Relaxed structures: Cu2ZnGeTe4

In Cu2ZnGeTe4, one Ge atom in 4 was replaced by Sn or Pb. All runs used one cell of 32 atoms, in which the atoms and the lattice relaxed.

Sn substituting for Ge in Cu2ZnGeTe4 (I-42m), 1 in 4, relaxed in r2SCAN (our DFT code):
{"group": "I-4m2", "cell": {"a": 8.564, "c": 24.07}, "sites": [["Cu", "16j", 0.2465, 0.2475, 0.6263], ["Ge", "2b", 0, 0, 0.5], ["Ge", "2c", 0, 0.5, 0.25], ["Ge", "2d", 0, 0.5, 0.75], ["Sn", "2a", 0, 0, 0], ["Te", "8i", 0, 0.2478, 0.3143], ["Te", "8i", 0, 0.2483, 0.566], ["Te", "8i", 0, 0.253, 0.817], ["Te", "8i", 0, 0.2596, 0.0698], ["Zn", "4e", 0, 0, 0.2475], ["Zn", "4f", 0, 0.5, 0.5]]}

Sn substituting for Ge in Cu2ZnGeTe4 (I-42m), 1 in 4, relaxed in PBEsol (our DFT code):
{"group": "I-4m2", "cell": {"a": 8.515, "c": 23.796}, "sites": [["Cu", "16j", 0.2466, 0.2475, 0.6263], ["Ge", "2b", 0, 0, 0.5], ["Ge", "2c", 0, 0.5, 0.25], ["Ge", "2d", 0, 0.5, 0.75], ["Sn", "2a", 0, 0, 0], ["Te", "8i", 0, 0.2462, 0.3149], ["Te", "8i", 0, 0.2501, 0.5668], ["Te", "8i", 0, 0.2516, 0.8177], ["Te", "8i", 0, 0.2615, 0.0706], ["Zn", "4e", 0, 0, 0.2473], ["Zn", "4f", 0, 0.5, 0.5002]]}

Sn substituting for Ge in Cu2ZnGeTe4 (I-42m), 1 in 4, relaxed in BEEF-vdW (VASP):
{"group": "I-4m2", "cell": {"a": 8.746, "c": 24.477}, "sites": [["Cu", "16j", 0.2464, 0.2478, 0.6262], ["Ge", "2b", 0, 0, 0.5], ["Ge", "2c", 0, 0.5, 0.25], ["Ge", "2d", 0, 0.5, 0.75], ["Sn", "2a", 0, 0, 0], ["Te", "8i", 0, 0.2482, 0.3145], ["Te", "8i", 0, 0.2488, 0.5661], ["Te", "8i", 0, 0.2529, 0.8169], ["Te", "8i", 0, 0.2596, 0.0698], ["Zn", "4e", 0, 0, 0.2478], ["Zn", "4f", 0, 0.5, 0]]}

Sn substituting for Ge in Cu2ZnGeTe4 (I-42m), 1 in 4, relaxed in r2SCAN+rVV10 (our DFT code):
{"group": "I-4m2", "cell": {"a": 8.519, "c": 23.93}, "sites": [["Cu", "16j", 0.2463, 0.2473, 0.6263], ["Ge", "2b", 0, 0, 0.5], ["Ge", "2c", 0, 0.5, 0.25], ["Ge", "2d", 0, 0.5, 0.75], ["Sn", "2a", 0, 0, 0], ["Te", "8i", 0, 0.2473, 0.3143], ["Te", "8i", 0, 0.2485, 0.5661], ["Te", "8i", 0, 0.253, 0.8171], ["Te", "8i", 0, 0.26, 0.07], ["Zn", "4e", 0, 0, 0.2472], ["Zn", "4f", 0, 0.5, 0.5]]}

Sn substituting for Ge in Cu2ZnGeTe4 (I-42m), 1 in 4, relaxed in HSE06 (our DFT code):
{"group": "I-4m2", "cell": {"a": 8.585, "c": 24.206}, "sites": [["Cu", "16j", 0.2463, 0.2474, 0.6262], ["Ge", "2b", 0, 0, 0.5], ["Ge", "2c", 0, 0.5, 0.25], ["Ge", "2d", 0, 0.5, 0.75], ["Sn", "2a", 0, 0, 0], ["Te", "8i", 0, 0.2455, 0.565], ["Te", "8i", 0, 0.2525, 0.3134], ["Te", "8i", 0, 0.2568, 0.069], ["Te", "8i", 0, 0.2577, 0.8159], ["Zn", "4e", 0, 0, 0.2476], ["Zn", "4f", 0, 0.5, 0.0003]]}

Sn substituting for Ge in Cu2ZnGeTe4 (I-42m), 1 in 4, relaxed in LDA (CP2K):
{"group": "I-4m2", "cell": {"a": 8.471, "c": 23.746}, "sites": [["Cu", "16j", 0.2468, 0.2477, 0.6262], ["Ge", "2b", 0, 0, 0.5], ["Ge", "2c", 0, 0.5, 0.25], ["Ge", "2d", 0, 0.5, 0.75], ["Sn", "2a", 0, 0, 0], ["Te", "8i", 0, 0.2465, 0.3148], ["Te", "8i", 0, 0.2501, 0.5664], ["Te", "8i", 0, 0.2514, 0.8173], ["Te", "8i", 0, 0.2607, 0.07], ["Zn", "4e", 0, 0, 0.2476], ["Zn", "4f", 0, 0.5, 0.5002]]}

Pb substituting for Ge in Cu2ZnGeTe4 (I-42m), 1 in 4, relaxed in r2SCAN (our DFT code):
{"group": "I-4m2", "cell": {"a": 8.588, "c": 24.103}, "sites": [["Cu", "16j", 0.2453, 0.2455, 0.6267], ["Ge", "2b", 0, 0, 0.5], ["Ge", "2c", 0, 0.5, 0.25], ["Ge", "2d", 0, 0.5, 0.75], ["Pb", "2a", 0, 0, 0], ["Te", "8i", 0, 0.2457, 0.313], ["Te", "8i", 0, 0.2485, 0.5658], ["Te", "8i", 0, 0.2553, 0.8176], ["Te", "8i", 0, 0.2678, 0.0725], ["Zn", "4e", 0, 0, 0.2454], ["Zn", "4f", 0, 0.5, 0.0008]]}

Pb substituting for Ge in Cu2ZnGeTe4 (I-42m), 1 in 4, relaxed in PBEsol (our DFT code):
{"group": "I-4m2", "cell": {"a": 8.531, "c": 23.849}, "sites": [["Cu", "16j", 0.2453, 0.2457, 0.6267], ["Ge", "2b", 0, 0, 0.5], ["Ge", "2c", 0, 0.5, 0.25], ["Ge", "2d", 0, 0.5, 0.75], ["Pb", "2a", 0, 0, 0], ["Te", "8i", 0, 0.2436, 0.3137], ["Te", "8i", 0, 0.2498, 0.5665], ["Te", "8i", 0, 0.2532, 0.8184], ["Te", "8i", 0, 0.2689, 0.073], ["Zn", "4e", 0, 0, 0.2454], ["Zn", "4f", 0, 0.5, 0.0003]]}

Pb substituting for Ge in Cu2ZnGeTe4 (I-42m), 1 in 4, relaxed in BEEF-vdW (VASP):
{"group": "I-4m2", "cell": {"a": 8.77, "c": 24.53}, "sites": [["Cu", "16j", 0.2455, 0.246, 0.6267], ["Ge", "2b", 0, 0, 0.5], ["Ge", "2c", 0, 0.5, 0.25], ["Ge", "2d", 0, 0.5, 0.75], ["Pb", "2a", 0, 0, 0], ["Te", "8i", 0, 0.2458, 0.3133], ["Te", "8i", 0, 0.2484, 0.5659], ["Te", "8i", 0, 0.2545, 0.8175], ["Te", "8i", 0, 0.2676, 0.0725], ["Zn", "4e", 0, 0, 0.2459], ["Zn", "4f", 0, 0.5, 0.0006]]}

Pb substituting for Ge in Cu2ZnGeTe4 (I-42m), 1 in 4, relaxed in r2SCAN+rVV10 (our DFT code):
{"group": "I-4m2", "cell": {"a": 8.542, "c": 23.954}, "sites": [["Cu", "16j", 0.2451, 0.2454, 0.6268], ["Ge", "2b", 0, 0, 0.5], ["Ge", "2c", 0, 0.5, 0.25], ["Ge", "2d", 0, 0.5, 0.75], ["Pb", "2a", 0, 0, 0], ["Te", "8i", 0, 0.2451, 0.3129], ["Te", "8i", 0, 0.2488, 0.5658], ["Te", "8i", 0, 0.2552, 0.8178], ["Te", "8i", 0, 0.268, 0.0726], ["Zn", "4e", 0, 0, 0.2452], ["Zn", "4f", 0, 0.5, 0.0007]]}

Pb substituting for Ge in Cu2ZnGeTe4 (I-42m), 1 in 4, relaxed in LDA (CP2K):
{"group": "I-4m2", "cell": {"a": 8.486, "c": 23.773}, "sites": [["Cu", "16j", 0.2459, 0.2465, 0.6265], ["Ge", "2b", 0, 0, 0.5], ["Ge", "2c", 0, 0.5, 0.25], ["Ge", "2d", 0, 0.5, 0.75], ["Pb", "2a", 0, 0, 0], ["Te", "8i", 0, 0.2447, 0.3139], ["Te", "8i", 0, 0.25, 0.5662], ["Te", "8i", 0, 0.2526, 0.8178], ["Te", "8i", 0, 0.2663, 0.0718], ["Zn", "4e", 0, 0, 0.2463], ["Zn", "4f", 0, 0.5, 0.0004]]}
